Relaxed structures: MnPd

In MnPd, one Pd atom in 16 was replaced by Na or Ir. All runs used one cell of 32 atoms, in which the atoms and the lattice relaxed.

MnPd (Pm-3m), spin-polarized, relaxed in r2SCAN+rVV10:
{"group": "Pm-3m", "cell": {"a": 3.093}, "sites": [["Mn", "1a", 0, 0, 0], ["Pd", "1b", 0.5, 0.5, 0.5]]}

Na substituting for Pd in MnPd (Pm-3m), 1 in 16, spin-polarized, relaxed in r2SCAN:
{"group": "Fm-3m", "cell": {"a": 12.492}, "sites": [["Mn", "32f", 0.1244, 0.1244, 0.1244], ["Mn", "32f", 0.1286, 0.1286, 0.3714], ["Na", "4b", 0, 0, 0.5], ["Pd", "4a", 0, 0, 0], ["Pd", "8c", 0.25, 0.25, 0.25], ["Pd", "24d", 0, 0.25, 0.25], ["Pd", "24e", 0, 0, 0.2509]]}

Na substituting for Pd in MnPd (Pm-3m), 1 in 16, spin-polarized, relaxed in PBEsol:
{"group": "Fm-3m", "cell": {"a": 12.257}, "sites": [["Mn", "32f", 0.1245, 0.1245, 0.1245], ["Mn", "32f", 0.1282, 0.1282, 0.3718], ["Na", "4b", 0, 0, 0.5], ["Pd", "4a", 0, 0, 0], ["Pd", "8c", 0.25, 0.25, 0.25], ["Pd", "24d", 0, 0.25, 0.25], ["Pd", "24e", 0, 0, 0.2504]]}

Na substituting for Pd in MnPd (Pm-3m), 1 in 16, spin-polarized, relaxed in r2SCAN+rVV10:
{"group": "Fm-3m", "cell": {"a": 12.431}, "sites": [["Mn", "32f", 0.1244, 0.1244, 0.1244], ["Mn", "32f", 0.1283, 0.1283, 0.3717], ["Na", "4b", 0, 0, 0.5], ["Pd", "4a", 0, 0, 0], ["Pd", "8c", 0.25, 0.25, 0.25], ["Pd", "24d", 0, 0.25, 0.25], ["Pd", "24e", 0, 0, 0.2507]]}

Ir substituting for Pd in MnPd (Pm-3m), 1 in 16, spin-polarized, relaxed in r2SCAN:
{"group": "Fm-3m", "cell": {"a": 12.408}, "sites": [["Ir", "4b", 0, 0, 0.5], ["Mn", "32f", 0.1236, 0.1236, 0.3764], ["Mn", "32f", 0.1253, 0.1253, 0.1253], ["Pd", "4a", 0, 0, 0], ["Pd", "8c", 0.25, 0.25, 0.25], ["Pd", "24d", 0, 0.25, 0.25], ["Pd", "24e", 0, 0, 0.2494]]}

Ir substituting for Pd in MnPd (Pm-3m), 1 in 16, spin-polarized, relaxed in PBEsol:
{"group": "Fm-3m", "cell": {"a": 12.18}, "sites": [["Ir", "4b", 0, 0, 0.5], ["Mn", "32f", 0.1238, 0.1238, 0.3762], ["Mn", "32f", 0.1251, 0.1251, 0.1251], ["Pd", "4a", 0, 0, 0], ["Pd", "8c", 0.25, 0.25, 0.25], ["Pd", "24d", 0, 0.25, 0.25], ["Pd", "24e", 0, 0, 0.2496]]}

Ir substituting for Pd in MnPd (Pm-3m), 1 in 16, spin-polarized, relaxed in r2SCAN+rVV10:
{"group": "Fm-3m", "cell": {"a": 12.35}, "sites": [["Ir", "4b", 0, 0, 0.5], ["Mn", "32f", 0.1238, 0.1238, 0.3762], ["Mn", "32f", 0.1252, 0.1252, 0.1252], ["Pd", "4a", 0, 0, 0], ["Pd", "8c", 0.25, 0.25, 0.25], ["Pd", "24d", 0, 0.25, 0.25], ["Pd", "24e", 0, 0, 0.2494]]}
